Cubic Na4MgFe3F12 from first principles

The starting structure is that of K4MgCu3F12 (Im-3m), with Cu replaced by Fe, and K replaced by Na.

Method
VASP relaxed the atoms and the lattice in PBE+U, with PBE PAW potentials (F, Na_pv, Mg, Fe_pv), a 520 eV cutoff, Gaussian smearing of 0.05 eV, U = 5.3 eV on Fe d and 4×4×4 k-points along the computed cell's own vectors. r2SCAN was run once at that geometry, with no U, from the same starting spins. The spins are collinear and spin–orbit coupling is left out, so no moment has an orbital part. An atom's moment is the part within a sphere round it, so the atoms' moments needn't add up to the cell's. In a test, such moments on V to Ni lay typically 0.2 to 0.4 μB from measured ordered moments. In a test, a search of spin orders like the one below ended with antiparallel spins for three in four known antiferromagnets, and with parallel ones for seven in eight ferromagnets.

Computing times, on virtual CPUs of a shared Intel Xeon server
Method | k-points | Work | Runs | Total CPU time
PBE+U (VASP) | 4×4×4 | 1 cell of 20 atoms, relaxed | 3 | 65 min
r2SCAN (VASP) | 4×4×4 | 1 cell of 20 atoms, fixed geometry | 1 | 33 min
A total includes any relaxation, mostly from another method's geometry, and further runs for band edges, spin states, other properties or references, whose cells and meshes can differ.

A machine-learned potential finds that the relaxed structure, once disturbed, distorts and gains about 58 meV per atom or more. The PBE+U formation energy is against the pure elements, each relaxed by the same method but with no U on Fe. It includes the fitted corrections of Wang et al. (2021) that the Materials Project uses: −0.462 eV for each F and −2.256 eV for each Fe. In a test on known compounds, such values lay typically 0.05 eV per atom from measured enthalpies, and over 0.18 in one case of ten. It doesn't show whether the crystal is stable against other compounds.

Results
Property | Method and value
Net spin moment of the 20-atom cell | PBE+U gives 12.00 μB, r2SCAN gives 12.00 μB
Formation energy | PBE+U gives −2.871 eV/atom
Volume | PBE+U gives 13.59 Å³ per atom

In PBE+U the state given has parallel spins, and a gap at the computed k-points. Its spins started with sizes of 5 μB on Fe. The crystal was first relaxed from a start with parallel spins, and one other pattern of signs was then tried at that geometry. The first state is the one given. The other had antiparallel spins that don't cancel, with a net moment of 3.97 μB for this cell, and lay 492 meV per atom of Fe above it. An order that wasn't tried may lie lower. The relaxation kept the symmetry of the atoms and their starting spins. Any distortions of under 0.02 Å were then averaged out.

Structure
The crystal is cubic, Im-3m (No. 229), with a = 8.161 Å. These and the sites are of the conventional cell, and the computed one has 20 atoms.

Element | Site | Position | Spin moment in PBE+U (μB) | Spin moment in r2SCAN (μB)
F | 12d | 0, 1/4, 1/2 | 0.04 | 0.06
F | 12e | 0, 0, 0.2449 | 0.02 | 0.04
Na | 8c | 1/4, 1/4, 1/4 | 0.00 | 0.00
Mg | 2a | 0, 0, 0 | 0.01 | 0.01
Fe | 6b | 0, 0, 1/2 | 3.79 | 3.71